Crystal record: Cd4ZnGaN2 (P-6m2)

Cd4ZnGaN2 was built from Mn4ZnGaN2 (P-6m2) by replacing Mn by Co, then replacing Co by Cd.

r2SCAN: meta-GGA DFT (our DFT code), gave the structure
HSE06: hybrid DFT (our DFT code), relaxed for itself
PBEsol: plane-wave DFT (our DFT code), relaxed for itself
PET-OMat-S: machine-learned potential, relaxed for itself

Computing times, on virtual CPUs of a shared AMD EPYC server
Method | k-points | One run
r2SCAN (our DFT code) | 15×15×3 | 1.8 min on 1 CPU
PBEsol (our DFT code) | 15×15×3 | 64 s on 1 CPU
MS0 (VASP) | 15×15×3 | not given
r2SCAN+rVV10 (our DFT code) | 15×15×3 | 53 s on 1 CPU
HSE06 (our DFT code) | 12×12×3 | 2.4 min on 8 CPUs
PET-OMat-S | n/a | under 1 s on 1 CPU
One run is the wall time to compute the 8-atom cell from scratch, at fixed geometry with those k-points, plus any analysis of its bands, orbitals and charges, which differs between methods.

A machine-learned potential finds that this structure, once disturbed, distorts and gains at least 20 meV per atom. HSE06 tends to make a metal's bands too wide and its moments too large, so a GGA is often nearer to measurement. The density of states is a broadened average over interpolated bands, and can be 20% or more from the value at the Fermi level itself.

Hexagonal, P-6m2 (No. 187), with a = 3.418 Å, c = 13.475 Å
N 2h (1/3, 2/3, 0.2411)
Cd 2i (2/3, 1/3, 0.3352), 2g (0, 0, 0.1503)
Zn 1e (2/3, 1/3, 0)
Ga 1b (0, 0, 1/2)

Property | Method and value
Formation energy (eV/atom) | r2SCAN gives 0.457, HSE06 gives 0.563, PBEsol gives 0.472, PET-OMat-S gives 0.461
Volume per atom (Å³) | r2SCAN gives 17.05, HSE06 gives 17.49, PBEsol gives 16.58, PET-OMat-S gives 17.78
Density of states at E_F (states/eV per atom) | r2SCAN gives 0.32, HSE06 gives 0.24, PBEsol gives 0.40
Highest phonon at Γ (cm⁻¹) | HSE06 gives 358, PBEsol gives 341, PET-OMat-S gives 327

It has no band gap in r2SCAN. It has none in HSE06 either.

At 0 K, r2SCAN finds a vibration that is very soft or unstable. In r2SCAN it is unstable against its elements.